Computed properties of Hf4Mo (I4/m)

Hf4Mo was built from Ta4W (I4/m) by replacing Ta by Hf, then replacing W by Mo.

How was it computed?
We optimised the atoms and lattice with plane-wave PBEsol, keeping the symmetry. For comparison we relaxed it with the hybrid HSE06, the machine-learned potential MACE-MPA-0 and r2SCAN.

Computing times, on virtual CPUs of a shared AMD EPYC server
Method | k-points | One run
PBEsol | 12×12×12 | 90 s on 1 CPU
r2SCAN | 12×12×12 | 96 s on 1 CPU
HSE12s | 10×10×10 | 43 s on 16 CPUs
HSE06 | 10×10×10 | 40 s on 16 CPUs
MACE-MPA-0 | n/a | under 1 s on 1 CPU
One run is the wall time to compute the 5-atom cell from scratch, at fixed geometry with those k-points, plus any analysis of its bands, orbitals and charges, which differs between methods.

HSE06 tends to make a metal's bands too wide and its moments too large, so a GGA is often nearer to measurement. The density of states is a broadened average over interpolated bands, and can be 20% or more from the value at the Fermi level itself.

Where are the atoms?
data_Hf4Mo
_symmetry_space_group_name_H-M 'I4/m'
_symmetry_Int_Tables_number 87
_cell_length_a 7.744
_cell_length_b 7.744
_cell_length_c 3.351
_cell_angle_alpha 90
_cell_angle_beta 90
_cell_angle_gamma 90
loop_
_atom_site_label
_atom_site_fract_x
_atom_site_fract_y
_atom_site_fract_z
Hf1 0.225 0.4121 0
Mo1 0 0 0

What does the calculation predict?
Formation energy (eV/atom): PBEsol gives −0.018, HSE06 gives 0.011, MACE-MPA-0 gives −0.016, r2SCAN gives −0.010
Volume per atom (Å³): PBEsol gives 20.10, HSE06 gives 21.30, MACE-MPA-0 gives 20.90, r2SCAN gives 20.84
Bulk modulus (GPa): PBEsol gives 118, MACE-MPA-0 gives 121, r2SCAN gives 113
Density of states at E_F (states/eV per atom): PBEsol gives 1.20, HSE06 gives 0.84, r2SCAN gives 1.13
Shear modulus (GPa): PBEsol gives 51, MACE-MPA-0 gives 33, r2SCAN gives 37
Debye temperature from elasticity (K): PBEsol gives 239, MACE-MPA-0 gives 195, r2SCAN gives 205
Highest phonon at Γ (cm⁻¹): PBEsol gives 191, MACE-MPA-0 gives 131, r2SCAN gives 195

It has no band gap in PBEsol, and the states at the Fermi level are mainly Hf d. It has none in HSE12s or HSE06 either.

What is known of its stability?
At 0 K, PBEsol finds no imaginary vibration at the zone centre.